Relaxed structures: TaSeTe

Sheets with different numbers of (0001) layers were taken from layered TaSeTe, stacked as in the bulk. Each sheet stands free in vacuum, and its atoms and in-plane lattice relaxed.

TaSeTe (P3m1), relaxed in r2SCAN+D3(BJ):
{"group": "P3m1", "cell": {"a": 3.583, "c": 6.615}, "sites": [["Se", "1a", 0, 0, 0.7624], ["Ta", "1b", "1/3", "2/3", 0.9994], ["Te", "1c", "2/3", "1/3", 0.2814]]}

TaSeTe (P3m1), relaxed in rVV10:
{"group": "P3m1", "cell": {"a": 3.635, "c": 6.657}, "sites": [["Se", "1a", 0, 0, 0.7589], ["Ta", "1b", "1/3", "2/3", 0.9993], ["Te", "1c", "2/3", "1/3", 0.2849]]}

A sheet of TaSeTe (P3m1), 1 layer, relaxed in r2SCAN+D3(BJ):
3
Lattice="3.5934 0 0 -1.7967 3.112 0 0 0 16.5014" pbc="T T F"
Te 1.797 1.037 6.537
Ta 0 0 8.404
Se 0 2.075 9.962

A sheet of TaSeTe (P3m1), 1 layer, relaxed in rVV10:
3
Lattice="3.6362 0 0 -1.8181 3.149 0 0 0 16.5014" pbc="T T F"
Te 1.818 1.05 6.502
Ta 0 0 8.405
Se 0 2.099 9.995

A sheet of TaSeTe (P3m1), 2 layers, relaxed in r2SCAN+D3(BJ):
6
Lattice="3.5881 0 0 -1.794 3.1073 0 0 0 23.1553" pbc="T T F"
Te 1.794 1.036 6.545
Ta 0 0 8.414
Se 0 2.072 9.975
Te 1.794 1.036 13.18
Ta 0 0 15.043
Se 0 2.072 16.61

A sheet of TaSeTe (P3m1), 2 layers, relaxed in rVV10:
6
Lattice="3.6342 0 0 -1.8171 3.1473 0 0 0 23.1553" pbc="T T F"
Te 1.817 1.049 6.49
Ta 0 0 8.395
Se 0 2.098 9.989
Te 1.817 1.049 13.165
Ta 0 0 15.064
Se 0 2.098 16.664

A sheet of TaSeTe (P3m1), 4 layers, relaxed in r2SCAN+D3(BJ):
12
Lattice="3.5853 0 0 -1.7926 3.1049 0 0 0 36.463" pbc="T T F"
Te 1.793 1.035 6.572
Ta 0 0 8.442
Se 0 2.07 10.004
Te 1.793 1.035 13.204
Ta 0 0 15.069
Se 0 2.07 16.634
Te 1.793 1.035 19.827
Ta 0 0 21.691
Se 0 2.07 23.258
Te 1.793 1.035 26.461
Ta 0 0 28.325
Se 0 2.07 29.894

A sheet of TaSeTe (P3m1), 4 layers, relaxed in rVV10:
12
Lattice="3.6346 0 0 -1.8173 3.1477 0 0 0 36.463" pbc="T T F"
Te 1.817 1.049 6.494
Ta 0 0 8.4
Se 0 2.098 9.993
Te 1.817 1.049 13.154
Ta 0 0 15.057
Se 0 2.098 16.655
Te 1.817 1.049 19.806
Ta 0 0 21.707
Se 0 2.098 23.308
Te 1.817 1.049 26.469
Ta 0 0 28.368
Se 0 2.098 29.969
